Relaxed structures: PbSnZr2O6

In PbSnZr2O6, every Zr atom was replaced by Ti or Hf. Each began in the structure of PbSnZr2O6, and the atoms and the lattice relaxed within its symmetry.

PbSnTi2O6 (P4/mmm), held on the lattice of PbSnZr2O6, relaxed in PBEsol:
{"group": "P4/mmm", "cell": {"a": 4.135, "c": 8.27}, "sites": [["O", "1c", 0.5, 0.5, 0], ["O", "1d", 0.5, 0.5, 0.5], ["O", "4i", 0, 0.5, 0.2471], ["Pb", "1b", 0, 0, 0.5], ["Sn", "1a", 0, 0, 0], ["Ti", "2h", 0.5, 0.5, 0.2476]]}
